Relaxed structures: FeSi2

In FeSi2, one Si atom in 16 was replaced by Mn, Co or Ni. All runs used one cell of 24 atoms, in which the atoms and the lattice relaxed.

FeSi2 (P4/mmm), relaxed in vdW-DF3-opt2 (Quantum ESPRESSO):
{"group": "P4/mmm", "cell": {"a": 2.696, "c": 5.122}, "sites": [["Fe", "1a", 0, 0, 0], ["Si", "2h", 0.5, 0.5, 0.272]]}

Mn substituting for Si in FeSi2 (P4/mmm), 1 in 16, spin-polarized, relaxed in r2SCAN (our DFT code):
{"group": "I4mm", "cell": {"a": 7.584, "c": 10.334}, "sites": [["Fe", "8d", 0, 0.2503, 0.494], ["Fe", "8d", 0, 0.2556, 0.0087], ["Mn", "2a", 0, 0, 0.8542], ["Si", "2a", 0, 0, 0.1327], ["Si", "2a", 0, 0, 0.3614], ["Si", "2a", 0, 0, 0.6262], ["Si", "4b", 0, 0.5, 0.1375], ["Si", "4b", 0, 0.5, 0.3656], ["Si", "8c", 0.2436, 0.2436, 0.8659], ["Si", "8c", 0.2462, 0.2462, 0.6363]]}

Mn substituting for Si in FeSi2 (P4/mmm), 1 in 16, spin-polarized, relaxed in PBEsol (our DFT code):
{"group": "I4mm", "cell": {"a": 7.551, "c": 10.327}, "sites": [["Fe", "8d", 0, 0.2507, 0.4937], ["Fe", "8d", 0, 0.2538, 0.0085], ["Mn", "2a", 0, 0, 0.8553], ["Si", "2a", 0, 0, 0.134], ["Si", "2a", 0, 0, 0.3614], ["Si", "2a", 0, 0, 0.6298], ["Si", "4b", 0, 0.5, 0.1377], ["Si", "4b", 0, 0.5, 0.3652], ["Si", "8c", 0.2416, 0.2416, 0.8647], ["Si", "8c", 0.2461, 0.2461, 0.6364]]}

Mn substituting for Si in FeSi2 (P4/mmm), 1 in 16, spin-polarized, relaxed in HSE06 (our DFT code):
{"group": "I4mm", "cell": {"a": 7.554, "c": 10.306}, "sites": [["Fe", "8d", 0, 0.2504, 0.4947], ["Fe", "8d", 0, 0.2563, 0.0086], ["Mn", "2a", 0, 0, 0.8524], ["Si", "2a", 0, 0, 0.1315], ["Si", "2a", 0, 0, 0.3616], ["Si", "2a", 0, 0, 0.6237], ["Si", "4b", 0, 0.5, 0.1374], ["Si", "4b", 0, 0.5, 0.3662], ["Si", "8c", 0.2448, 0.2448, 0.8664], ["Si", "8c", 0.2467, 0.2467, 0.6362]]}

Co substituting for Si in FeSi2 (P4/mmm), 1 in 16, spin-polarized, relaxed in r2SCAN (our DFT code):
{"group": "I4mm", "cell": {"a": 7.556, "c": 10.293}, "sites": [["Co", "2a", 0, 0, 0.8536], ["Fe", "8d", 0, 0.2503, 0.4944], ["Fe", "8d", 0, 0.2538, 0.009], ["Si", "2a", 0, 0, 0.134], ["Si", "2a", 0, 0, 0.3631], ["Si", "2a", 0, 0, 0.6365], ["Si", "4b", 0, 0.5, 0.1366], ["Si", "4b", 0, 0.5, 0.3661], ["Si", "8c", 0.2364, 0.2364, 0.8635], ["Si", "8c", 0.2469, 0.2469, 0.635]]}

Co substituting for Si in FeSi2 (P4/mmm), 1 in 16, spin-polarized, relaxed in PBEsol (our DFT code) (doubtful: the result may have an error that comes from the set-up or the analysis):
{"group": "I4mm", "cell": {"a": 7.519, "c": 10.309}, "sites": [["Co", "2a", 0, 0, 0.8532], ["Fe", "8d", 0, 0.2504, 0.4936], ["Fe", "8d", 0, 0.2521, 0.0097], ["Si", "2a", 0, 0, 0.1356], ["Si", "2a", 0, 0, 0.3626], ["Si", "2a", 0, 0, 0.6389], ["Si", "4b", 0, 0.5, 0.137], ["Si", "4b", 0, 0.5, 0.3659], ["Si", "8c", 0.2336, 0.2336, 0.8623], ["Si", "8c", 0.2465, 0.2465, 0.6353]]}

Co substituting for Si in FeSi2 (P4/mmm), 1 in 16, spin-polarized, relaxed in HSE06 (our DFT code):
{"group": "I4mm", "cell": {"a": 7.535, "c": 10.25}, "sites": [["Co", "2a", 0, 0, 0.852], ["Fe", "8d", 0, 0.2503, 0.4949], ["Fe", "8d", 0, 0.2555, 0.009], ["Si", "2a", 0, 0, 0.1322], ["Si", "2a", 0, 0, 0.3632], ["Si", "2a", 0, 0, 0.6329], ["Si", "4b", 0, 0.5, 0.1367], ["Si", "4b", 0, 0.5, 0.3665], ["Si", "8c", 0.238, 0.238, 0.8646], ["Si", "8c", 0.2474, 0.2474, 0.6349]]}

Ni substituting for Si in FeSi2 (P4/mmm), 1 in 16, relaxed in r2SCAN (our DFT code) (doubtful: the result may have an error that comes from the set-up or the analysis):
{"group": "I4mm", "cell": {"a": 7.549, "c": 10.292}, "sites": [["Fe", "8d", 0, 0.2502, 0.4939], ["Fe", "8d", 0, 0.2539, 0.0101], ["Ni", "2a", 0, 0, 0.8506], ["Si", "2a", 0, 0, 0.134], ["Si", "2a", 0, 0, 0.3629], ["Si", "2a", 0, 0, 0.6351], ["Si", "4b", 0, 0.5, 0.1367], ["Si", "4b", 0, 0.5, 0.366], ["Si", "8c", 0.2351, 0.2351, 0.8638], ["Si", "8c", 0.2462, 0.2462, 0.6352]]}

Ni substituting for Si in FeSi2 (P4/mmm), 1 in 16, relaxed in PBEsol (our DFT code) (doubtful: the result may have an error that comes from the set-up or the analysis):
{"group": "I4mm", "cell": {"a": 7.527, "c": 10.308}, "sites": [["Fe", "8d", 0, 0.2503, 0.4935], ["Fe", "8d", 0, 0.2534, 0.0104], ["Ni", "2a", 0, 0, 0.8506], ["Si", "2a", 0, 0, 0.1346], ["Si", "2a", 0, 0, 0.3622], ["Si", "2a", 0, 0, 0.6356], ["Si", "4b", 0, 0.5, 0.1372], ["Si", "4b", 0, 0.5, 0.3656], ["Si", "8c", 0.2346, 0.2346, 0.8634], ["Si", "8c", 0.2462, 0.2462, 0.6356]]}

Ni substituting for Si in FeSi2 (P4/mmm), 1 in 16, relaxed in vdW-DF3-opt2 (Quantum ESPRESSO) (doubtful: the result may have an error that comes from the set-up or the analysis):
{"group": "I4mm", "cell": {"a": 7.58, "c": 10.346}, "sites": [["Fe", "8d", 0, 0.2503, 0.4932], ["Fe", "8d", 0, 0.2539, 0.0108], ["Ni", "2a", 0, 0, 0.8506], ["Si", "2a", 0, 0, 0.1344], ["Si", "2a", 0, 0, 0.362], ["Si", "2a", 0, 0, 0.6357], ["Si", "4b", 0, 0.5, 0.1375], ["Si", "4b", 0, 0.5, 0.3654], ["Si", "8c", 0.234, 0.234, 0.8632], ["Si", "8c", 0.2461, 0.2461, 0.6357]]}

Ni substituting for Si in FeSi2 (P4/mmm), 1 in 16, relaxed in HSE06 (our DFT code) (doubtful: the result may have an error that comes from the set-up or the analysis):
{"group": "I4mm", "cell": {"a": 7.513, "c": 10.235}, "sites": [["Fe", "8d", 0, 0.2503, 0.4948], ["Fe", "8d", 0, 0.255, 0.0101], ["Ni", "2a", 0, 0, 0.848], ["Si", "2a", 0, 0, 0.1322], ["Si", "2a", 0, 0, 0.3632], ["Si", "2a", 0, 0, 0.6331], ["Si", "4b", 0, 0.5, 0.1369], ["Si", "4b", 0, 0.5, 0.3665], ["Si", "8c", 0.2352, 0.2352, 0.8643], ["Si", "8c", 0.2468, 0.2468, 0.635]]}
